Trigonal BiCuSeTe from first principles

This crystal was built from LaAgSeTe (R-3m) by replacing Ag by Cu, then replacing La by Bi.

The geometry is from PBEsol (our DFT code, 420 eV cutoff) under symmetry constraints. Single-point runs followed with G0W0@r2SCAN (VASP). Values from the machine-learned potential MACE-MPA-0 follow a separate relaxation.

Computing times, on virtual CPUs of a shared AMD EPYC server
Method | k-points | One run
PBEsol (our DFT code) | 10×10×10 | 82 s on 2 CPUs
r2SCAN (our DFT code) | 10×10×10 | 74 s on 2 CPUs
sX-LDA (VASP) | 4×4×4 | not given
HSE06 (our DFT code) | 5×5×5 | 1.8 min on 4 CPUs
G0W0@r2SCAN (VASP) | 3×3×3 | not given
evGW@r2SCAN (VASP) | 3×3×3 | not given
MACE-MPA-0 | n/a | under 1 s on 1 CPU
One run is the wall time to compute the 8-atom cell from scratch, at fixed geometry with those k-points, plus any analysis of its bands, orbitals and charges, which differs between methods. Semilocal runs correct the energies, forces and stresses of sX-LDA (VASP) for a coarse k-mesh, and a single run's time leaves them out.

The cell's proportions changed by 34% as it relaxed. A machine-learned potential finds that this structure, once disturbed, distorts and gains at least 8 meV per atom. The G0W0@r2SCAN gap is rough, as its basis and k-mesh aren't fully converged. Spin-orbit coupling is left out of the properties listed below, though the crystal holds Bi and Te.

The crystal is trigonal (R-3m). Its primitive cell in extended XYZ format, in Å:
8
Lattice="-2.0977 3.6333 0 2.0977 3.6333 0 -2.0977 -1.2111 -13.835" pbc="T T T"
Se 0 2.422 -1.494
Se -2.098 3.633 -12.341
Cu 0 2.422 -6.14
Cu -2.098 3.633 -7.695
Te 0 2.422 -8.713
Te -2.098 3.633 -5.122
Bi -2.098 1.211 -10.868
Bi 0 4.844 -2.967

Band gap (eV): PBEsol gives 0.29, G0W0@r2SCAN gives 0.71
Formation energy (eV/atom): PBEsol gives −0.161, MACE-MPA-0 gives −0.215
Volume per atom (Å³): PBEsol gives 26.36, MACE-MPA-0 gives 28.18
Highest TO phonon at Γ (cm⁻¹): PBEsol gives 170, MACE-MPA-0 gives 169

The PBEsol gap is so narrow that the bands may be crossed or inverted. evGW@r2SCAN tends to overestimate gaps. The self-consistent evGW@r2SCAN in the program VASP gives a band gap of 0.76 eV. GAM in the program VASP disagrees on the volume per atom, giving 30.45 Å³.

At 0 K, PBEsol finds a vibration that is very soft or unstable.